Relaxed structures: Ba2In6BiSb

In Ba2In6BiSb, every In atom was replaced by Al or Cd. Each began in the structure of Ba2In6BiSb, and the atoms and the lattice relaxed within its symmetry.

Ba2In6BiSb (Amm2), relaxed in r2SCAN (our DFT code):
{"group": "Amm2", "cell": {"a": 6.894, "b": 6.918, "c": 13.695}, "sites": [["Ba", "2a", 0, 0, 0.002], ["Ba", "2b", 0.5, 0, 0.5103], ["Bi", "2b", 0.5, 0, 0.0836], ["In", "2a", 0, 0, 0.3825], ["In", "2b", 0.5, 0, 0.8592], ["In", "8f", 0.2445, 0.2391, 0.2507], ["Sb", "2a", 0, 0, 0.609]]}

Ba2In6BiSb (Amm2), relaxed in PBEsol (our DFT code):
{"group": "Amm2", "cell": {"a": 6.776, "b": 6.823, "c": 13.559}, "sites": [["Ba", "2a", 0, 0, 0.004], ["Ba", "2b", 0.5, 0, 0.5051], ["Bi", "2b", 0.5, 0, 0.0964], ["In", "2a", 0, 0, 0.3775], ["In", "2b", 0.5, 0, 0.8715], ["In", "8f", 0.2446, 0.2488, 0.7498], ["Sb", "2a", 0, 0, 0.596]]}

Ba2In6BiSb (Amm2), relaxed in HISS (our DFT code):
{"group": "Amm2", "cell": {"a": 6.878, "b": 6.895, "c": 13.689}, "sites": [["Ba", "2a", 0, 0, 0.002], ["Ba", "2b", 0.5, 0, 0.5124], ["Bi", "2b", 0.5, 0, 0.0813], ["In", "2a", 0, 0, 0.3822], ["In", "2b", 0.5, 0, 0.8578], ["In", "8f", 0.2445, 0.2387, 0.2506], ["Sb", "2a", 0, 0, 0.6114]]}

Ba2In6BiSb (Amm2), relaxed in HSE06 (our DFT code):
{"group": "Amm2", "cell": {"a": 6.895, "b": 6.922, "c": 13.722}, "sites": [["Ba", "2a", 0, 0, 0.0032], ["Ba", "2b", 0.5, 0, 0.5113], ["Bi", "2b", 0.5, 0, 0.0843], ["In", "2a", 0, 0, 0.3819], ["In", "2b", 0.5, 0, 0.8606], ["In", "8f", 0.2446, 0.2407, 0.2501], ["Sb", "2a", 0, 0, 0.6077]]}

Ba2In6BiSb (Amm2), relaxed in vdW-DF2 (SIESTA):
{"group": "Amm2", "cell": {"a": 7.229, "b": 7.228, "c": 15.255}, "sites": [["Ba", "2a", 0, 0, 0.9782], ["Ba", "2b", 0.5, 0, 0.4732], ["Bi", "2b", 0.5, 0, 0.9276], ["In", "2a", 0, 0, 0.6132], ["In", "2b", 0.5, 0, 0.1363], ["In", "8f", 0.2456, 0.2381, 0.754], ["Sb", "2a", 0, 0, 0.4059]]}

Ba2Al6BiSb (Amm2), relaxed in PBEsol (our DFT code):
{"group": "Amm2", "cell": {"a": 6.528, "b": 6.559, "c": 11.951}, "sites": [["Al", "2a", 0, 0, 0.3566], ["Al", "2b", 0.5, 0, 0.8651], ["Al", "8f", 0.237, 0.2314, 0.756], ["Ba", "2a", 0, 0, 0.9981], ["Ba", "2b", 0.5, 0, 0.4901], ["Bi", "2b", 0.5, 0, 0.1174], ["Sb", "2a", 0, 0, 0.5983]]}

Ba2Al6BiSb (Amm2), relaxed in HISS (our DFT code):
{"group": "Amm2", "cell": {"a": 6.553, "b": 6.565, "c": 12.15}, "sites": [["Al", "2a", 0, 0, 0.3582], ["Al", "2b", 0.5, 0, 0.8576], ["Al", "8f", 0.2397, 0.2407, 0.7556], ["Ba", "2a", 0, 0, 0.9966], ["Ba", "2b", 0.5, 0, 0.492], ["Bi", "2b", 0.5, 0, 0.1137], ["Sb", "2a", 0, 0, 0.6092]]}

Ba2Al6BiSb (Amm2), relaxed in HSE06 (our DFT code):
{"group": "Amm2", "cell": {"a": 6.576, "b": 6.594, "c": 12.13}, "sites": [["Al", "2a", 0, 0, 0.3575], ["Al", "2b", 0.5, 0, 0.8591], ["Al", "8f", 0.2389, 0.2383, 0.7557], ["Ba", "2a", 0, 0, 0.9974], ["Ba", "2b", 0.5, 0, 0.4915], ["Bi", "2b", 0.5, 0, 0.115], ["Sb", "2a", 0, 0, 0.6064]]}

Ba2Cd6BiSb (Amm2), relaxed in PBEsol (our DFT code):
{"group": "Amm2", "cell": {"a": 6.777, "b": 6.78, "c": 12.424}, "sites": [["Ba", "2a", 0, 0, 0.9961], ["Ba", "2b", 0.5, 0, 0.4928], ["Bi", "2b", 0.5, 0, 0.1047], ["Cd", "2a", 0, 0, 0.371], ["Cd", "2b", 0.5, 0, 0.8713], ["Cd", "8f", 0.2428, 0.2423, 0.7539], ["Sb", "2a", 0, 0, 0.5981]]}

Ba2Cd6BiSb (Amm2), relaxed in HISS (our DFT code):
{"group": "Amm2", "cell": {"a": 6.875, "b": 6.871, "c": 12.603}, "sites": [["Ba", "2a", 0, 0, 0.0041], ["Ba", "2b", 0.5, 0, 0.5058], ["Bi", "2b", 0.5, 0, 0.8968], ["Cd", "2a", 0, 0, 0.6273], ["Cd", "2b", 0.5, 0, 0.1287], ["Cd", "8f", 0.2434, 0.244, 0.2466], ["Sb", "2a", 0, 0, 0.4012]]}

Ba2Cd6BiSb (Amm2), relaxed in HSE06 (our DFT code):
{"group": "Amm2", "cell": {"a": 6.894, "b": 6.892, "c": 12.666}, "sites": [["Ba", "2a", 0, 0, 0.0039], ["Ba", "2b", 0.5, 0, 0.5057], ["Bi", "2b", 0.5, 0, 0.8969], ["Cd", "2a", 0, 0, 0.6277], ["Cd", "2b", 0.5, 0, 0.1286], ["Cd", "8f", 0.2436, 0.2438, 0.2465], ["Sb", "2a", 0, 0, 0.4017]]}

Ba2Cd6BiSb (Amm2), relaxed in vdW-DF2 (SIESTA):
{"group": "Amm2", "cell": {"a": 7.205, "b": 7.211, "c": 13.287}, "sites": [["Ba", "2a", 0, 0, 0.9969], ["Ba", "2b", 0.5, 0, 0.4957], ["Bi", "2b", 0.5, 0, 0.0993], ["Cd", "2a", 0, 0, 0.3693], ["Cd", "2b", 0.5, 0, 0.8702], ["Cd", "8f", 0.2454, 0.2447, 0.7562], ["Sb", "2a", 0, 0, 0.5934]]}

Ba2Cd6BiSb (Amm2), held on the lattice of Ba2In6BiSb, relaxed in r2SCAN (our DFT code):
{"group": "Amm2", "cell": {"a": 6.894, "b": 6.917, "c": 13.696}, "sites": [["Ba", "2a", 0, 0, 0.9955], ["Ba", "2b", 0.5, 0, 0.496], ["Bi", "2b", 0.5, 0, 0.1016], ["Cd", "2a", 0, 0, 0.3707], ["Cd", "2b", 0.5, 0, 0.8713], ["Cd", "8f", 0.2435, 0.2426, 0.7547], ["Sb", "2a", 0, 0, 0.5956]]}

Ba2Cd6BiSb (Amm2), held on the lattice of Ba2In6BiSb, relaxed in PBEsol (our DFT code):
{"group": "Amm2", "cell": {"a": 6.777, "b": 6.822, "c": 13.558}, "sites": [["Ba", "2a", 0, 0, 0.994], ["Ba", "2b", 0.5, 0, 0.4947], ["Bi", "2b", 0.5, 0, 0.103], ["Cd", "2a", 0, 0, 0.3726], ["Cd", "2b", 0.5, 0, 0.8731], ["Cd", "8f", 0.2431, 0.2423, 0.754], ["Sb", "2a", 0, 0, 0.5963]]}

Ba2Cd6BiSb (Amm2), held on the lattice of Ba2In6BiSb, relaxed in HISS (our DFT code):
{"group": "Amm2", "cell": {"a": 6.876, "b": 6.896, "c": 13.682}, "sites": [["Ba", "2a", 0, 0, 0.9962], ["Ba", "2b", 0.5, 0, 0.4977], ["Bi", "2b", 0.5, 0, 0.101], ["Cd", "2a", 0, 0, 0.3729], ["Cd", "2b", 0.5, 0, 0.8724], ["Cd", "8f", 0.2439, 0.2438, 0.7534], ["Sb", "2a", 0, 0, 0.596]]}

Ba2Cd6BiSb (Amm2), held on the lattice of Ba2In6BiSb, relaxed in HSE06 (our DFT code):
{"group": "Amm2", "cell": {"a": 6.899, "b": 6.923, "c": 13.715}, "sites": [["Ba", "2a", 0, 0, 0.9965], ["Ba", "2b", 0.5, 0, 0.4981], ["Bi", "2b", 0.5, 0, 0.1006], ["Cd", "2a", 0, 0, 0.3729], ["Cd", "2b", 0.5, 0, 0.8727], ["Cd", "8f", 0.2441, 0.2438, 0.7534], ["Sb", "2a", 0, 0, 0.5953]]}
